Computed properties of MgSc2O (R-3m)

The starting structure is a calculated one from the Alexandria database (agm005734945).

Method
Structure relaxed by r2SCAN in our DFT code. Relaxed separately: the hybrid HSE06 (our DFT code).

Computing times, on virtual CPUs of a shared AMD EPYC server
Method | k-points | One run
r2SCAN (our DFT code) | 13×13×13 | 53 s on 1 CPU
MS2 (VASP) | 13×13×13 | not given
HSE06 (our DFT code) | 11×11×11 | 36 s on 8 CPUs
HSE12s (our DFT code) | 11×11×11 | 49 s on 8 CPUs
One run is the wall time to compute the 4-atom cell from scratch, at fixed geometry with those k-points, plus any analysis of its bands, orbitals and charges, which differs between methods.

The plasma energy is the unscreened one, from the bands' slopes on the Fermi surface, which was sampled on a fine grid of its own, and not on the k-mesh. It is not the plasmon's energy, which is shifted by transitions between bands. Among metals that have been measured, Drude fits to optical data mostly come within 10% of such values for simple and noble metals. They are up to about 40% lower for transition metals and their compounds, and lower still for strongly correlated ones. The mean over directions is a root mean square. The resistivity is only the part that phonons cause in a perfect, ordered crystal, by the Boltzmann equation with harmonic phonons and no thermal expansion. In tests, half of 74 compounds measured 1.1 to 2 times r2SCAN's value, or 1.2 to 2.1 times PBEsol's, in part from their defects. A quarter measured more, carbides often several times as much, and a few about a third less than was computed. Oxides are less sure: in IrO₂, both functionals give only about a quarter of a clean crystal's value. The mean over directions is the inverse of the mean conductivity, and is near a polycrystal's value. HSE06 tends to make a metal's bands too wide and its moments too large, so a GGA is often nearer to measurement.

Structure
The crystal is trigonal, R-3m (No. 166, hexagonal axes), with a = 3.229 Å, c = 22.915 Å. Its sites are O 3b (0, 0, 1/2); Mg 3a (0, 0, 0); Sc 6c (0, 0, 0.2194).

Properties
Property | Method and value
Formation energy (eV/atom) | r2SCAN gives −1.596, HSE06 gives −1.509
Volume per atom (Å³) | r2SCAN gives 17.24, HSE06 gives 17.19
Resistivity from phonons at 300 K (mean over directions), in μΩ cm | r2SCAN gives 49.4
Drude plasma energy (mean over directions), in eV | r2SCAN gives 3.07

It has no band gap in r2SCAN, and the states at the Fermi level are mainly Sc d. It has none in HSE06 or HSE12s either.

Stability
At 0 K, r2SCAN finds no imaginary vibration in a supercell of 500 atoms.